Crystal record: Al3GaSe2S2 (Cm)

This crystal was built from In3GaSe2S2 (Cm; itself made from InSe by substitution) by replacing In by Al.

Method
Structure relaxed by r2SCAN+D3(BJ) in the program VASP. Relaxed separately: the hybrid HSE06+D3 (VASP) and rev-vdW-DF2 (VASP).

Computing times, on virtual CPUs of a shared Intel Xeon server
Method | k-points | One run
r2SCAN+D3(BJ) (VASP) | 7×7×3 | not given
r2SCAN+D3(BJ) (GPAW) | 7×7×3 | 3.1 min on 6 CPUs
rev-vdW-DF2 (VASP) | 7×7×3 | not given
r2SCAN+D3(BJ) (GPAW, second run) | 7×7×3 | 5.2 min on 2 CPUs
SCAN+rVV10 (VASP) | 7×7×3 | not given
HSE06+D3 (VASP) | 4×4×2 | not given
TPSSh (VASP) | 4×4×2 | not given
One run is the wall time to compute the 8-atom cell from scratch, at fixed geometry with those k-points, plus any analysis of its bands, orbitals and charges, which differs between methods. Semilocal runs correct the energies, forces and stresses of HSE06+D3 (VASP) and TPSSh (VASP) for a coarse k-mesh, and a single run's time leaves them out.

The cell's proportions changed by 29% as it relaxed. The formation energy's elemental references include the S8 molecule. HSE06+D3 (VASP): In tests on layered crystals, this functional mostly had a layer's own lattice within 1%, but put the layers 2 to 3% too far apart. The HSE06+D3 k-mesh is coarse, which can put its gap about 0.05 eV off.

Properties
Property | Method and value
Band gap (eV) | r2SCAN+D3(BJ) gives 1.75, HSE06+D3 gives 2.26, rev-vdW-DF2 gives 1.50
Formation energy (eV/atom) | r2SCAN+D3(BJ) gives −0.828, rev-vdW-DF2 gives −0.765
Volume per atom (Å³) | r2SCAN+D3(BJ) gives 24.12, HSE06+D3 gives 25.17, rev-vdW-DF2 gives 23.75
Harmonic-mean electron mass (m_e) | r2SCAN+D3(BJ) gives 0.556

In r2SCAN+D3(BJ) the gap is indirect; the valence edge is mainly S p and Se p; the conduction edge is mainly Ga p and Al p. Local-orbital LDA in the program SIESTA has no result, as it relaxes the crystal to another structure.

Stability
At 0 K, the machine-learned potential PET-MAD-S 1.6+D3(BJ) finds no imaginary vibration in a supercell of 32 atoms.

Structure
The crystal is monoclinic (Cm). Its primitive cell in POSCAR format:
Al3GaSe2S2
1.0
5.006 -1.8388 -0.0249
5.006 1.8388 -0.0249
-3.0123 0 10.498
S Ga Se Al
2 1 2 3
Direct
0.3255 0.3255 0.6367
0.3273 0.3273 0.1392
0.8955 0.8955 0.0321
0.6656 0.6656 0.8531
0.6664 0.6664 0.3518
0.8819 0.8819 0.5307
0.1229 0.1229 0.9793
0.1148 0.1148 0.477